Computed properties of FeCoC2O6 (R-3)

The starting structure is that of FeCO3 (R-3c), with half of the Fe replaced by Co in one ordered arrangement.

The geometry is from LDA (VASP, 520 eV cutoff) under symmetry constraints. Values from the machine-learned potential SevenNet-l3i5 follow a separate relaxation.

Computing times, on virtual CPUs of a shared server
Method | k-points | One run
LDA (VASP) | 8×8×8 | 3.2 min on 4 CPUs
SevenNet-l3i5 | n/a | 1.1 s on 1 CPU
One run is the wall time to compute the 10-atom cell from scratch, at fixed geometry with those k-points, plus any analysis of its bands, orbitals and charges, which differs between methods.

The density of states is a broadened average over interpolated bands, and can be 20% or more from the value at the Fermi level itself. LDA often misses the gap of magnetic compounds like this one. The formation energy's elemental references include diamond-cubic C. Bulk FeCoC2O6 was computed with parallel spins. At its relaxed geometry under LDA, one antiparallel start ends within 15 meV per magnetic atom, so the true order is left open.

The crystal is trigonal (R-3). Its primitive cell in POSCAR format:
FeCoC2O6
1.0
-2.2995 -1.3276 -4.7818
0 2.6552 -4.7818
2.2995 -1.3276 -4.7818
C O Fe Co
2 6 1 1
Direct
0.7505 0.7505 0.7505
0.2495 0.2495 0.2495
0.0313 0.7495 0.4707
0.4707 0.0313 0.7495
0.2505 0.5293 0.9687
0.7495 0.4707 0.0313
0.9687 0.2505 0.5293
0.5293 0.9687 0.2505
0 0 0
0.5 0.5 0.5

Property | Method and value
Formation energy (eV/atom) | LDA gives −1.392
Spin moment per atom (μB) | LDA gives 0.70
Volume per atom (Å³) | LDA gives 8.76, SevenNet-l3i5 gives 9.93
Bulk modulus (GPa) | SevenNet-l3i5 gives 112
Density of states at E_F (states/eV per atom) | LDA gives 0.87

It has no band gap in LDA, and the states at the Fermi level are mainly Co d and Fe d.

At 0 K, SevenNet-l3i5 finds no imaginary vibration in a supercell of 80 atoms.